Relaxed structures: ZrCuSi2

Films of ZrCuSi2 with (100) faces were cut to different thicknesses. Each has the bulk's composition, and bare surfaces. Indices refer to the conventional cell of the ordered crystal (P4/nmm). The in-plane lattice was held at the bulk's, and all atoms relaxed.

The (100) surface of ZrCuSi2 (P4/nmm), 7.4 Å film, relaxed in PBEsol (VASP):
16
Lattice="3.6744 0 0 0 8.9685 0 0 0 18.5144" pbc="T T F"
Si 1.837 7.821 6.407
Cu 0 0.139 6.624
Zr 1.837 2.295 6.598
Si 0 4.315 6.672
Zr 0 6.585 8.172
Si 1.837 4.433 8.309
Cu 1.837 0.068 8.422
Si 0 1.698 8.431
Si 1.837 7.27 10.083
Cu 0 8.901 10.093
Si 0 4.536 10.205
Zr 1.837 2.384 10.343
Si 1.837 4.654 11.843
Zr 0 6.673 11.917
Cu 1.837 8.829 11.89
Si 0 1.147 12.107
